Relaxed structures: Ga4AlAsSb4

One point defect at a time was put into Ga4AlAsSb4: As-on-Ga antisite (site 2 of 4); Al-on-Ga antisite (site 3 of 4); As-on-Ga antisite (site 3 of 4). The perfect cell has 50 atoms. Its lattice was held, and the atoms relaxed.

Ga4AlAsSb4 (Imm2), relaxed in HSE06:
{"group": "Imm2", "cell": {"a": 4.286, "b": 4.288, "c": 30.226}, "sites": [["Al", "2a", 0, 0, 0.4027], ["As", "2b", 0, 0.5, 0.5503], ["Ga", "2a", 0, 0, 0.0056], ["Ga", "2a", 0, 0, 0.1972], ["Ga", "2a", 0, 0, 0.5949], ["Ga", "2a", 0, 0, 0.7996], ["Sb", "2b", 0, 0.5, 0.1461], ["Sb", "2b", 0, 0.5, 0.351], ["Sb", "2b", 0, 0.5, 0.7484], ["Sb", "2b", 0, 0.5, 0.9543]]}

Ga4AlAsSb4 (Imm2), relaxed in r2SCAN+rVV10:
{"group": "Imm2", "cell": {"a": 4.266, "b": 4.268, "c": 30.062}, "sites": [["Al", "2a", 0, 0, 0.4028], ["As", "2b", 0, 0.5, 0.5504], ["Ga", "2a", 0, 0, 0.006], ["Ga", "2a", 0, 0, 0.197], ["Ga", "2a", 0, 0, 0.5948], ["Ga", "2a", 0, 0, 0.7994], ["Sb", "2b", 0, 0.5, 0.1459], ["Sb", "2b", 0, 0.5, 0.3507], ["Sb", "2b", 0, 0.5, 0.7482], ["Sb", "2b", 0, 0.5, 0.9547]]}

A neutral As-on-Ga antisite (site 2 of 4) in Ga4AlAsSb4 (Imm2), 50-atom cell, relaxed in HSE06:
50
Lattice="-4.2878 -8.5728 0 8.5756 -4.2864 0 -2.1439 6.4296 15.1129" pbc="T T T"
Ga 0.001 -8.568 0.177
Ga 4.284 -8.577 0.178
Ga 0 -4.286 0.174
Ga 4.292 -4.283 0.178
Ga -0.001 -0.005 0.177
As 4.285 -10.718 1.521
As -0.001 -6.426 1.518
As 4.288 -6.43 1.518
As 0.001 -2.147 1.518
As 4.29 -2.141 1.521
Ga 2.144 -10.716 2.861
Ga -2.148 -6.429 2.86
Ga 2.142 -6.425 2.857
Ga 6.433 -6.435 2.857
Ga 2.148 -2.144 2.86
Sb 2.144 -8.57 4.402
Sb -2.139 -4.284 4.407
Sb 2.139 -4.289 4.407
Sb 6.432 -4.289 4.402
Sb 2.144 0 4.398
Ga 4.29 -8.552 5.933
Ga -0.002 -8.547 5.934
Ga 4.286 -4.307 5.933
Ga 0.002 -0.026 5.934
Ga 0 -4.286 5.957
Sb 4.215 -2.141 7.438
Sb 0.073 2.141 7.438
Sb -0.006 -6.428 7.509
Sb 4.288 -6.43 7.504
Sb 0.006 -2.145 7.509
Ga 2.143 -6.413 9.039
Ga -2.143 -2.16 9.039
Ga 2.139 -2.14 9.069
As -2.144 2.143 9.071
Ga 2.149 2.14 9.069
Sb -2.144 -4.288 10.606
Sb 2.144 -4.285 10.606
Sb 2.144 0 10.613
Sb -2.146 -0.101 10.689
Sb 6.433 0.101 10.689
Al 0 -4.286 12.171
Al -4.311 -0.006 12.196
Al 0.02 -0.004 12.197
Al 4.268 0.004 12.197
Al 0.023 4.292 12.196
Sb 0.003 -2.149 13.739
Sb 4.286 -2.144 13.742
Sb 0.002 2.144 13.742
Sb 4.284 2.149 13.739
Sb -4.288 -2.143 13.751

A neutral As-on-Ga antisite (site 2 of 4) in Ga4AlAsSb4 (Imm2), 50-atom cell, relaxed in PBEsol:
50
Lattice="-4.2742 -8.5447 0 8.5484 -4.2723 0 -2.1371 6.4085 15.03" pbc="T T T"
Ga -0.001 -8.541 0.186
Ga 4.265 -8.547 0.189
Ga 0 -4.272 0.189
Ga 4.284 -4.27 0.189
Ga 0.001 -0.004 0.186
As 4.272 -10.682 1.517
As 0 -6.406 1.515
As 4.274 -6.408 1.515
As 0 -2.139 1.515
As 4.276 -2.135 1.517
Ga 2.137 -10.681 2.838
Ga -2.14 -6.41 2.841
Ga 2.137 -6.399 2.839
Ga 6.411 -6.418 2.839
Ga 2.14 -2.135 2.841
Sb 2.136 -8.542 4.37
Sb -2.134 -4.274 4.382
Sb 2.134 -4.271 4.382
Sb 6.412 -4.275 4.37
Sb 2.137 0 4.376
Ga 0.002 -8.515 5.897
Ga 4.272 -8.523 5.895
Ga 0 -4.272 5.917
Ga 4.277 -4.294 5.895
Ga -0.002 -0.03 5.897
Sb 4.201 -2.133 7.395
Sb 0.074 2.133 7.395
Sb -0.014 -6.404 7.462
Sb 4.274 -6.408 7.455
Sb 0.014 -2.141 7.462
Ga -2.133 -6.406 9.022
Ga 2.132 -6.396 8.975
Ga -2.132 -2.148 8.975
Ga 2.133 -2.138 9.022
As -2.137 2.136 9.015
Sb -2.134 -4.264 10.541
Sb 2.134 -4.281 10.541
Sb 2.137 0 10.55
Sb -2.139 -0.095 10.621
Sb 6.413 0.095 10.621
Al 0 -4.272 12.109
Al -4.303 -0.001 12.132
Al 0.023 0.002 12.135
Al 4.251 -0.002 12.135
Al 0.029 4.273 12.132
Sb -4.274 -2.136 13.679
Sb -0.001 -2.139 13.671
Sb 4.271 -2.138 13.683
Sb 0.003 2.138 13.683
Sb 4.275 2.139 13.671

A neutral As-on-Ga antisite (site 2 of 4) in Ga4AlAsSb4 (Imm2), 50-atom cell, relaxed in r2SCAN:
50
Lattice="-4.2854 -8.5674 0 8.5709 -4.2837 0 -2.1427 6.4255 15.0938" pbc="T T T"
Ga 0.001 -8.563 0.185
Ga 4.28 -8.571 0.186
Ga 0 -4.284 0.183
Ga 4.291 -4.28 0.186
Ga -0.001 -0.005 0.185
As 4.283 -10.711 1.522
As -0.001 -6.422 1.52
As 4.285 -6.426 1.52
As 0.001 -2.145 1.52
As 4.288 -2.14 1.522
Ga 2.143 -10.709 2.854
Ga -2.146 -6.425 2.854
Ga 2.141 -6.42 2.852
Ga 6.43 -6.432 2.852
Ga 2.146 -2.143 2.854
Sb 2.143 -8.565 4.392
Sb -2.138 -4.282 4.399
Sb 2.138 -4.286 4.399
Sb 6.428 -4.286 4.392
Sb 2.143 0 4.39
Ga -0.001 -8.54 5.921
Ga 4.287 -8.546 5.921
Ga 0 -4.284 5.945
Ga 4.284 -4.305 5.921
Ga 0.001 -0.027 5.921
Sb 4.208 -2.139 7.422
Sb 0.078 2.139 7.422
Sb -0.006 -6.423 7.495
Sb 4.285 -6.426 7.49
Sb 0.006 -2.144 7.495
Ga 2.141 -6.407 9.022
Ga -2.141 -2.16 9.022
Ga -2.136 -6.428 9.055
Ga 2.136 -2.139 9.055
As -2.143 2.142 9.055
Sb -2.142 -4.285 10.588
Sb 2.142 -4.282 10.588
Sb 2.143 0 10.596
Sb -2.144 -0.106 10.674
Sb 6.43 0.106 10.674
Al 0 -4.284 12.159
Al -4.31 -0.005 12.184
Al 0.021 -0.003 12.185
Al 4.264 0.003 12.185
Al 0.025 4.288 12.184
Sb -4.285 -2.142 13.74
Sb 0.003 -2.147 13.729
Sb 4.283 -2.143 13.734
Sb 0.002 2.143 13.734
Sb 4.283 2.147 13.729

A neutral Al-on-Ga antisite (site 3 of 4) in Ga4AlAsSb4 (Imm2), 50-atom cell, relaxed in HSE06:
50
Lattice="-4.2878 -8.5728 0 8.5756 -4.2864 0 -2.1439 6.4296 15.1129" pbc="T T T"
Ga 0 -8.573 0.169
Ga 4.287 -8.572 0.168
Ga 0 -4.287 0.168
Ga 4.288 -4.286 0.168
Ga 0 -0.001 0.168
As 4.288 -10.716 1.515
As 0 -6.43 1.519
As 4.289 -6.428 1.518
As -0.001 -2.145 1.518
As 4.288 -2.143 1.519
Ga 2.146 -10.717 2.865
Ga -2.146 -6.428 2.865
Ga 2.146 -6.428 2.865
Ga 6.432 -6.43 2.869
Ga 2.141 -2.145 2.865
Sb 2.15 -8.573 4.409
Sb -2.142 -4.287 4.415
Sb 2.144 -4.286 4.415
Sb 6.43 -4.286 4.415
Sb 2.138 0 4.409
Al 0 -8.573 5.961
Ga 4.29 -8.574 5.958
Ga 0.001 -4.284 5.962
Ga 4.287 -4.289 5.962
Ga -0.002 0.001 5.958
Sb 0 -6.423 7.515
Sb 4.287 -6.432 7.508
Sb 0.001 -2.141 7.508
Sb 4.288 -2.15 7.515
Sb 0 2.143 7.509
Ga -2.146 -6.427 9.059
Ga 2.145 -6.427 9.059
Ga -2.144 -2.143 9.055
Ga 2.142 -2.146 9.059
Ga -2.142 2.14 9.059
Sb -2.145 -4.285 10.61
Sb 2.144 -4.286 10.612
Sb -2.143 -0.002 10.61
Sb 2.144 0 10.608
Sb 6.432 0 10.608
Al -0.001 -4.287 12.173
Al -4.287 0 12.173
Al 0.001 0 12.172
Al 4.288 0 12.171
Al -0.001 4.287 12.172
Sb -4.287 -2.143 13.733
Sb 0 -2.143 13.733
Sb 4.288 -2.143 13.732
Sb 0 2.143 13.732
Sb 4.288 2.143 13.732

A neutral Al-on-Ga antisite (site 3 of 4) in Ga4AlAsSb4 (Imm2), 50-atom cell, relaxed in PBEsol:
50
Lattice="-4.2742 -8.5447 0 8.5484 -4.2723 0 -2.1371 6.4085 15.03" pbc="T T T"
Ga 0 -8.545 0.178
Ga 4.273 -8.543 0.176
Ga -0.001 -4.273 0.176
Ga 4.275 -4.271 0.176
Ga 0.001 -0.001 0.176
As 4.274 -10.681 1.51
As 0 -6.408 1.514
As 4.276 -6.406 1.513
As -0.001 -2.138 1.513
As 4.274 -2.136 1.514
Ga 2.14 -10.683 2.846
Ga -2.14 -6.406 2.846
Ga 2.14 -6.406 2.846
Ga 2.134 -2.139 2.846
Ga 6.411 -6.408 2.851
Sb 2.148 -8.545 4.378
Sb -2.134 -4.273 4.388
Sb 2.137 -4.272 4.388
Sb 6.408 -4.272 4.388
Sb 2.127 0 4.378
Al 0 -8.545 5.924
Ga 4.278 -8.546 5.922
Ga 0.001 -4.268 5.925
Ga 4.273 -4.277 5.925
Ga -0.004 0.002 5.922
Sb 0 -6.397 7.473
Sb 4.274 -6.412 7.462
Sb 0.001 -2.133 7.462
Sb 4.274 -2.147 7.473
Sb 0 2.136 7.463
Ga -2.14 -6.404 9.005
Ga 2.14 -6.405 9.005
Ga -2.137 -2.136 8.999
Ga 2.135 -2.14 9.005
Ga -2.134 2.132 9.005
Sb -2.139 -4.27 10.546
Sb 2.137 -4.272 10.549
Sb -2.135 -0.002 10.546
Sb 2.137 0 10.543
Sb 6.411 0 10.543
Al -0.002 -4.273 12.109
Al -4.273 0.001 12.109
Al 0.002 -0.001 12.108
Al 4.274 0 12.106
Al -0.002 4.273 12.108
Sb -4.274 -2.136 13.668
Sb -0.001 -2.136 13.668
Sb 4.274 -2.135 13.667
Sb 0 2.136 13.667
Sb 4.274 2.135 13.667

A neutral Al-on-Ga antisite (site 3 of 4) in Ga4AlAsSb4 (Imm2), 50-atom cell, relaxed in r2SCAN:
50
Lattice="-4.2854 -8.5674 0 8.5709 -4.2837 0 -2.1427 6.4255 15.0938" pbc="T T T"
Ga 0 -8.567 0.176
Ga 4.285 -8.566 0.174
Ga -0.001 -4.285 0.175
Ga 4.286 -4.283 0.175
Ga 0.001 -0.001 0.174
As 4.285 -10.709 1.515
As 0 -6.425 1.52
As 4.287 -6.424 1.518
As -0.001 -2.144 1.518
As 4.285 -2.142 1.52
Ga 2.146 -10.711 2.859
Ga -2.146 -6.424 2.859
Ga 2.146 -6.423 2.86
Ga 6.428 -6.426 2.864
Ga 2.139 -2.144 2.86
Sb 2.152 -8.567 4.398
Sb -2.14 -4.284 4.407
Sb 2.143 -4.284 4.407
Sb 6.425 -4.283 4.407
Sb 2.134 0 4.398
Al 0 -8.567 5.95
Ga 4.289 -8.569 5.947
Ga -0.004 0.001 5.947
Ga 0.001 -4.279 5.951
Ga 4.284 -4.288 5.951
Sb 0 -6.416 7.504
Sb 4.285 -6.429 7.495
Sb 4.285 -2.151 7.504
Sb 0.001 -2.139 7.495
Sb 0 2.142 7.495
Ga -2.145 -6.421 9.044
Ga 2.145 -6.422 9.044
Ga -2.143 -2.142 9.039
Ga 2.141 -2.145 9.044
Ga -2.141 2.138 9.044
Sb -2.144 -4.282 10.593
Sb 2.143 -4.284 10.596
Sb -2.141 -0.002 10.593
Sb 2.143 0 10.59
Sb 6.428 0 10.59
Al -0.001 -4.284 12.16
Al -4.284 0 12.16
Al 0.001 -0.001 12.159
Al 4.285 0 12.158
Al -0.001 4.284 12.159
Sb -4.285 -2.142 13.723
Sb -0.001 -2.142 13.723
Sb 4.285 -2.141 13.722
Sb 0 2.142 13.722
Sb 4.286 2.141 13.722

A neutral As-on-Ga antisite (site 3 of 4) in Ga4AlAsSb4 (Imm2), 50-atom cell, relaxed in HSE06:
50
Lattice="-4.2878 -8.5728 0 8.5756 -4.2864 0 -2.1439 6.4296 15.1129" pbc="T T T"
Ga 0 -8.573 0.168
Ga 4.281 -8.568 0.17
Ga -0.006 -4.286 0.162
Ga 4.294 -4.286 0.162
Ga 0.006 -0.005 0.17
As 4.288 -10.716 1.503
As -0.003 -6.43 1.508
As 4.29 -6.421 1.513
As -0.002 -2.152 1.513
As 4.29 -2.143 1.508
Ga 2.147 -10.738 2.841
Ga -2.147 -6.407 2.841
Ga 2.144 -6.41 2.84
Ga 2.144 -2.163 2.84
Ga 6.432 -6.43 2.864
Sb 2.228 -8.574 4.337
Sb 2.06 0.001 4.337
Sb -2.144 -4.286 4.414
Sb 2.144 -4.286 4.408
Sb 6.432 -4.287 4.414
Ga 0.001 -4.274 5.943
Ga 4.287 -4.299 5.943
As 0 -8.573 5.961
Ga 4.3 -8.573 5.97
Ga -0.012 0 5.97
Sb 4.289 -6.428 7.506
Sb -0.001 -2.145 7.506
Sb 0 2.143 7.509
Sb 0.003 -6.343 7.583
Sb 4.285 -2.23 7.583
Ga 2.169 -6.422 9.082
Ga 2.119 -2.151 9.082
Ga -2.144 -2.143 9.056
Ga -2.123 2.134 9.081
Ga 2.123 2.153 9.081
Sb -2.151 -4.277 10.62
Sb 2.144 -4.286 10.633
Sb -2.137 -0.009 10.62
Sb 2.143 0.001 10.614
Sb 6.433 -0.001 10.614
Al -0.005 -4.291 12.182
Al -4.283 0.005 12.182
Al 0.003 -0.003 12.182
Al 4.288 0 12.174
Al -0.003 4.289 12.182
Sb -4.286 -2.142 13.735
Sb -0.002 -2.145 13.735
Sb 4.282 -2.139 13.732
Sb 0 2.143 13.734
Sb 4.294 2.139 13.732

A neutral As-on-Ga antisite (site 3 of 4) in Ga4AlAsSb4 (Imm2), 50-atom cell, relaxed in PBEsol:
50
Lattice="-4.2742 -8.5447 0 8.5484 -4.2723 0 -2.1371 6.4085 15.03" pbc="T T T"
Ga 0 -8.545 0.174
Ga 4.268 -8.541 0.185
Ga -0.005 -4.268 0.174
Ga 4.279 -4.276 0.174
Ga 0.007 -0.004 0.185
As 4.274 -10.681 1.507
As -0.005 -6.409 1.499
As 4.272 -6.403 1.514
As 0.002 -2.142 1.514
As 4.279 -2.136 1.499
Ga 2.136 -10.708 2.823
Ga -2.136 -6.381 2.823
Ga 2.129 -6.387 2.82
Ga 6.411 -6.408 2.842
Ga 2.145 -2.158 2.82
Sb 2.224 -8.546 4.312
Sb 2.05 0.001 4.312
Sb -2.145 -4.268 4.385
Sb 2.137 -4.272 4.377
Sb 6.419 -4.276 4.385
As 0 -8.545 5.916
Ga 4.287 -8.539 5.943
Ga -0.002 -4.264 5.894
Ga 4.277 -4.281 5.894
Ga -0.013 -0.006 5.943
Sb 4.279 -6.395 7.46
Sb 0.004 -6.328 7.531
Sb 4.271 -2.217 7.531
Sb -0.005 -2.15 7.46
Sb 0 2.136 7.465
Ga 2.167 -6.407 9.024
Ga -2.137 -2.136 9.005
Ga 2.108 -2.138 9.024
Ga -2.115 2.133 9.025
Ga 2.115 2.139 9.025
Sb -2.14 -4.267 10.552
Sb 2.137 -4.272 10.56
Sb -2.134 -0.006 10.552
Sb 2.136 0 10.554
Sb 6.413 0 10.554
Al -0.003 -4.277 12.117
Al -4.272 0.005 12.117
Al -0.001 -0.001 12.118
Al 4.274 0 12.114
Al 0.001 4.273 12.118
Sb -4.274 -2.134 13.67
Sb 0 -2.138 13.67
Sb 4.267 -2.133 13.67
Sb 0 2.136 13.671
Sb 4.282 2.133 13.67

A neutral As-on-Ga antisite (site 3 of 4) in Ga4AlAsSb4 (Imm2), 50-atom cell, relaxed in r2SCAN:
50
Lattice="-4.2854 -8.5674 0 8.5709 -4.2837 0 -2.1427 6.4255 15.0938" pbc="T T T"
Ga 0 -8.567 0.174
Ga 4.279 -8.562 0.178
Ga -0.006 -4.283 0.17
Ga 4.291 -4.284 0.17
Ga 0.006 -0.005 0.178
As 4.285 -10.709 1.506
As -0.003 -6.426 1.508
As 4.287 -6.417 1.515
As -0.001 -2.15 1.515
As 4.289 -2.141 1.508
Ga 2.145 -10.733 2.835
Ga -2.145 -6.402 2.835
Ga 2.141 -6.405 2.834
Ga 2.144 -2.162 2.834
Ga 6.428 -6.426 2.858
Sb 2.233 -8.568 4.326
Sb 2.052 0.001 4.326
Sb -2.143 -4.282 4.405
Sb 2.143 -4.284 4.399
Sb 6.428 -4.285 4.405
As 0 -8.567 5.947
Ga 0.001 -4.27 5.929
Ga 4.284 -4.297 5.929
Ga 4.3 -8.567 5.961
Ga -0.015 -0.001 5.961
Sb 4.287 -6.422 7.493
Sb -0.002 -2.145 7.493
Sb 0 2.142 7.496
Sb 0.003 -6.335 7.571
Sb 4.282 -2.232 7.571
Ga -2.143 -2.142 9.042
Ga 2.169 -6.42 9.066
Ga 2.116 -2.148 9.066
Ga -2.121 2.133 9.066
Ga 2.121 2.15 9.066
Sb -2.149 -4.275 10.603
Sb 2.143 -4.284 10.614
Sb -2.136 -0.009 10.603
Sb 2.142 0.001 10.598
Sb 6.429 -0.001 10.598
Al -0.005 -4.288 12.169
Al -4.281 0.004 12.169
Al 0.002 -0.002 12.169
Al 4.285 0 12.162
Al -0.002 4.286 12.169
Sb -4.284 -2.141 13.726
Sb -0.002 -2.143 13.726
Sb 4.28 -2.138 13.723
Sb 0 2.142 13.725
Sb 4.291 2.138 13.723

A neutral As-on-Ga antisite (site 3 of 4) in Ga4AlAsSb4 (Imm2), 50-atom cell, relaxed in r2SCAN+rVV10:
50
Lattice="-4.2681 -8.5324 0 8.5362 -4.2662 0 -2.134 6.3993 15.0308" pbc="T T T"
Ga 0 -8.532 0.178
Ga 4.261 -8.527 0.183
Ga -0.006 -4.266 0.173
Ga 4.274 -4.266 0.173
Ga 0.007 -0.006 0.183
As 4.268 -10.666 1.502
As -0.004 -6.4 1.503
As 4.269 -6.39 1.511
As -0.001 -2.142 1.511
As 4.272 -2.132 1.503
Ga 2.136 -10.69 2.823
Ga -2.136 -6.375 2.823
Ga 2.131 -6.379 2.821
Ga 6.402 -6.399 2.846
Ga 2.137 -2.154 2.821
Sb 2.226 -8.534 4.305
Sb 2.042 0.001 4.305
Sb -2.135 -4.265 4.386
Sb 2.134 -4.266 4.379
Sb 6.403 -4.268 4.386
As 0 -8.532 5.919
Ga 4.283 -8.532 5.936
Ga 0.001 -4.254 5.901
Ga 4.267 -4.279 5.901
Ga -0.014 -0.001 5.936
Sb 4.27 -6.395 7.459
Sb 0.003 -6.309 7.538
Sb 4.265 -2.224 7.538
Sb -0.002 -2.137 7.459
Sb 0 2.133 7.463
Ga 2.161 -6.394 9.025
Ga -2.134 -2.133 9.001
Ga 2.107 -2.139 9.025
Ga -2.112 2.125 9.025
Ga 2.112 2.141 9.025
Sb -2.141 -4.257 10.556
Sb 2.134 -4.266 10.567
Sb -2.128 -0.009 10.556
Sb 2.133 0.001 10.551
Sb 6.403 -0.001 10.551
Al -0.005 -4.271 12.119
Al -4.263 0.005 12.119
Al 0.002 -0.002 12.12
Al 4.268 0 12.111
Al -0.002 4.268 12.12
Sb -4.266 -2.131 13.673
Sb -0.002 -2.135 13.673
Sb 4.261 -2.129 13.67
Sb 0 2.133 13.672
Sb 4.275 2.129 13.67
